Orthorhombic AlBiTe from first principles

This crystal was built from InBiTe (Pnma) by replacing In by Al.

We optimised the atoms and lattice with plane-wave PBEsol in VASP, keeping the symmetry. We then ran the hybrid HSE06 (VASP) and r2SCAN (GPAW) on the result. For comparison we relaxed it with the machine-learned potential PET-OMat-S.

Computing times, on virtual CPUs of a shared Intel Xeon server
Method | k-points | One run
PBEsol (VASP) | 2×5×5 | not given
r2SCAN (GPAW) | 2×5×5 | 6.8 min on 4 CPUs
TASK (GPAW) | 2×5×5 | 4 min on 2 CPUs
M06-2X (VASP) | 1×3×3 | not given
HSE06 (VASP) | 1×3×3 | not given
PET-OMat-S | n/a | under 1 s on 1 CPU
One run is the wall time to compute the 12-atom cell from scratch, at fixed geometry with those k-points, plus any analysis of its bands, orbitals and charges, which differs between methods.

Spin-orbit coupling is left out of the properties listed below, though the crystal holds Bi and Te.

The crystal is orthorhombic (Pnma). Its primitive cell in fractional coordinates:
a, b, c = 16.692, 4.281, 5.111 Å; α, β, γ = 90°, 90°, 90°
Al 0.1707 0.25 0.8684
Al 0.8293 0.75 0.1316
Al 0.3293 0.75 0.3684
Al 0.6707 0.25 0.6316
Te 0.3222 0.25 0.0424
Te 0.6778 0.75 0.9576
Te 0.1778 0.75 0.5424
Te 0.8222 0.25 0.4576
Bi 0.0349 0.25 0.1759
Bi 0.9651 0.75 0.8241
Bi 0.4651 0.75 0.6759
Bi 0.5349 0.25 0.3241

Property | Method and value
Band gap (eV) | PBEsol gives 0.76, HSE06 gives 1.25, r2SCAN gives 1.07
Formation energy (eV/atom) | PBEsol gives −0.199, PET-OMat-S gives −0.221
Volume per atom (Å³) | PBEsol gives 30.44, PET-OMat-S gives 33.78
Bulk modulus (GPa) | PET-OMat-S gives 20
Harmonic-mean hole mass (m_e) | PBEsol gives 0.30

In PBEsol the gap is nearly direct; the valence edge is mainly Bi p and Te p. M06-2X typically makes a semiconductor's gap 2.3 eV too wide. The hybrid M06-2X in the program VASP disagrees on the band gap, giving 3.26 eV. TASK in the program GPAW disagrees on the band gap, giving 1.57 eV.

At 0 K, PET-OMat-S finds no imaginary vibration in a supercell of 48 atoms.